Relaxed structures: Ag2Sn

In Ag2Sn, a fraction x of the Sn atoms was replaced by Ge. Every composition used one cell of 12 atoms with 4 of these sites, and the atoms and the lattice relaxed.

Ag2Sn (P-1), relaxed in PBEsol:
{"group": "P-1", "cell": {"a": 4.222, "b": 5.233, "c": 5.906, "alpha": 105.24, "beta": 90.17, "gamma": 113.36}, "sites": [["Ag", "1a", 0, 0, 0], ["Ag", "1b", 0, 0, 0.5], ["Ag", "2i", 0.3248, 0.6521, 0.1687], ["Sn", "2i", 0.3494, 0.6975, 0.6882]]}

Ag2Sn (P-1), relaxed in r2SCAN:
{"group": "P-1", "cell": {"a": 4.251, "b": 5.351, "c": 5.928, "alpha": 105.61, "beta": 90.05, "gamma": 112.67}, "sites": [["Ag", "1a", 0, 0, 0], ["Ag", "1b", 0, 0, 0.5], ["Ag", "2i", 0.3243, 0.653, 0.1665], ["Sn", "2i", 0.3502, 0.6969, 0.6851]]}

Ag2Sn (P-1), relaxed in HSEsol:
{"group": "P-1", "cell": {"a": 4.212, "b": 5.268, "c": 5.894, "alpha": 105.65, "beta": 90.07, "gamma": 113.01}, "sites": [["Ag", "1a", 0, 0, 0], ["Ag", "1b", 0, 0, 0.5], ["Ag", "2i", 0.3248, 0.6528, 0.1679], ["Sn", "2i", 0.3486, 0.695, 0.6856]]}

Ag2Sn (P-1), relaxed in HSE06:
{"group": "P-1", "cell": {"a": 4.28, "b": 5.31, "c": 6.061, "alpha": 73.64, "beta": 89.89, "gamma": 66.59}, "sites": [["Ag", "1a", 0, 0, 0], ["Ag", "1b", 0, 0, 0.5], ["Ag", "2i", 0.3278, 0.3426, 0.1675], ["Sn", "2i", 0.3445, 0.3127, 0.6846]]}

Ag4SnGe (P1), relaxed in PBEsol:
12
Lattice="4.6705 -2.0553 0.0536 2.7236 2.0582 5.7012 -1.9353 -4.0833 5.6287" pbc="T T T"
Ag 3.664 -2.049 2.886
Ge 1.877 -4.089 3.947
Ge 1.871 0.009 3.956
Ag -0.029 -2.039 4.668
Ag 4.636 0.004 4.731
Ag 2.719 -2.04 5.651
Ag 0.832 -4.085 6.574
Ag 5.497 -2.042 6.637
Sn 3.625 -4.089 7.533
Sn 3.619 0.01 7.542
Ag 1.723 -2.034 8.524
Ag 5.448 -4.08 11.343

Ag4SnGe (P1), relaxed in r2SCAN:
12
Lattice="4.7063 -2.0835 -0.0202 2.6503 2.0786 5.7634 -2.029 -4.113 5.7558" pbc="T T T"
Ag 3.672 -2.074 2.883
Ge 1.776 -4.126 3.96
Ge 1.762 0.012 3.974
Ag -0.135 -2.054 4.772
Ag 4.557 0 4.766
Ag 2.658 -2.058 5.7
Ag 5.467 -2.064 6.645
Ag 0.775 -4.118 6.651
Sn 3.579 -4.127 7.638
Sn 3.566 0.011 7.652
Ag 1.63 -2.049 8.653
Ag 0.616 -2.034 11.47

Ag4SnGe (P1), relaxed in HSEsol:
12
Lattice="4.6914 -2.0619 0.0156 2.6862 2.0567 5.6706 -1.9822 -4.0791 5.6331" pbc="T T T"
Ag 3.673 -2.054 2.853
Ge 1.824 -4.091 3.886
Ge 1.813 0.008 3.897
Ag -0.081 -2.038 4.676
Ag 4.599 -0.001 4.703
Ag 2.687 -2.042 5.619
Ag 0.805 -4.083 6.553
Ag 5.484 -2.046 6.579
Sn 3.607 -4.091 7.511
Sn 3.595 0.008 7.522
Ag 1.68 -2.034 8.497
Ag 5.384 -4.084 11.279

Ag4SnGe (P1), relaxed in HSE06:
12
Lattice="4.7613 -2.0946 0.0035 2.7112 2.0892 5.7463 -2.0252 -4.1405 5.7188" pbc="T T T"
Ag 3.727 -2.085 2.887
Ge 1.827 -4.154 3.921
Ge 1.814 0.008 3.933
Ag -0.103 -2.068 4.752
Ag 4.646 -0.001 4.768
Ag 2.713 -2.073 5.69
Ag 0.809 -4.145 6.641
Ag 5.558 -2.077 6.656
Sn 3.652 -4.152 7.623
Sn 3.639 0.01 7.635
Ag 1.689 -2.064 8.617
Ag 5.436 -4.146 11.424

Ag2Ge (P-1), relaxed in PBEsol:
{"group": "P-1", "cell": {"a": 4.027, "b": 5.001, "c": 5.81, "alpha": 106.21, "beta": 90.31, "gamma": 113.49}, "sites": [["Ag", "1a", 0, 0, 0], ["Ag", "1b", 0, 0, 0.5], ["Ag", "2i", 0.3298, 0.6596, 0.1737], ["Ge", "2i", 0.3373, 0.6761, 0.6807]]}

Ag2Ge (P-1), relaxed in r2SCAN:
{"group": "P-1", "cell": {"a": 4.061, "b": 5.08, "c": 5.916, "alpha": 107.94, "beta": 90.43, "gamma": 113.17}, "sites": [["Ag", "1a", 0, 0, 0], ["Ag", "1b", 0, 0, 0.5], ["Ag", "2i", 0.3338, 0.6664, 0.1662], ["Ge", "2i", 0.3292, 0.6594, 0.6685]]}

Ag2Ge (P-1), relaxed in HSEsol:
{"group": "P-1", "cell": {"a": 4.016, "b": 5.027, "c": 5.855, "alpha": 107.57, "beta": 90.44, "gamma": 113.22}, "sites": [["Ag", "1a", 0, 0, 0], ["Ag", "1b", 0, 0, 0.5], ["Ag", "2i", 0.3328, 0.6647, 0.1686], ["Ge", "2i", 0.3303, 0.6621, 0.6704]]}

Ag2Ge (P-1), relaxed in HSE06:
{"group": "P-1", "cell": {"a": 4.066, "b": 5.129, "c": 5.934, "alpha": 108.07, "beta": 90.37, "gamma": 112.98}, "sites": [["Ag", "1a", 0, 0, 0], ["Ag", "1b", 0, 0, 0.5], ["Ag", "2i", 0.3338, 0.6663, 0.166], ["Ge", "2i", 0.3284, 0.6569, 0.6653]]}
